Orthorhombic CoCu6Al from first principles

The starting structure is that of Cu3Al (Pmmn), with 1/2 of the Al replaced by Co in one ordered arrangement.

PBEsol: plane-wave DFT (our DFT code), gave the structure
MACE-MPA-0: machine-learned potential, relaxed for itself
rMS-RPBEl: meta-GGA DFT (VASP), at the PBEsol geometry

Computing times, on virtual CPUs of a shared AMD EPYC server
Method | k-points | One run
PBEsol (our DFT code) | 9×7×9 | 1.9 min on 1 CPU
rMS-RPBEl (VASP) | 9×7×9 | not given
r2SCAN (our DFT code) | 9×7×9 | 88 s on 2 CPUs
HSE06 (our DFT code) | 7×6×7 | 1.7 min on 8 CPUs
HSE12s (our DFT code) | 7×6×7 | 1.7 min on 8 CPUs
MACE-MPA-0 | n/a | under 1 s on 1 CPU
PBEsol+DMFT (w2dynamics) | 8×8×8 | not given
One run is the wall time to compute the 8-atom cell from scratch, at fixed geometry with those k-points, plus any analysis of its bands, orbitals and charges, which differs between methods. DMFT's k-points and times are for primitive cells, which can have fewer atoms, and one run covers its bands and all the iterations of its loop.

rMS-RPBEl is a regularised meta-GGA “made simple”, meant for molecules on metals. The density of states is a broadened average over interpolated bands, and can be 20% or more from the value at the Fermi level itself. Bulk CoCu6Al was computed with parallel spins. At its relaxed geometry under PBEsol, the lower of two antiparallel starts ends about 20 meV per magnetic atom lower, so the moment, gap and stability given are not the ground state's.

The crystal is orthorhombic (Pmm2). Its primitive cell in POSCAR format:
CoCu6Al
1.0
4.1396 0 0
0 5.074 0
0 0 4.3806
Al Co Cu
1 1 6
Direct
0.5 0.5 0.3356
0 0 0.6617
0 0.5 0.6712
0.5 0 0.3378
0 0.2458 0.1634
0 0.7542 0.1634
0.5 0.2445 0.8335
0.5 0.7555 0.8335

Property | PBEsol | MACE-MPA-0 | rMS-RPBEl
Formation energy (eV/atom) | −0.018 | −0.008 | n/a
Spin moment per atom (μB) | 0.18 | n/a | 0.22
Volume per atom (Å³) | 11.50 | 12.05 | n/a
Bulk modulus (GPa) | 165 | 138 | n/a
Density of states at E_F (states/eV per atom) | 0.68 | n/a | 0.47
Shear modulus (GPa) | 59 | 50 | n/a

It has no band gap in PBEsol. The force field EAM disagrees on the shear modulus, giving 32 GPa. Dynamical mean-field theory (PBEsol+DMFT in w2dynamics; U = 7.3 eV and J = 0.88 eV on Co d) describes the paramagnet at 600 K. Such results depend on U and J. The paramagnet is a metal whose quasiparticles are damped, so its mass enhancement is rough. It has a mass enhancement of 2.3 and unscreened d moments of up to 1.0 μB.

At 0 K, PBEsol finds no imaginary vibration at the zone centre, though r2SCAN in our DFT code finds it unstable in this magnetic order.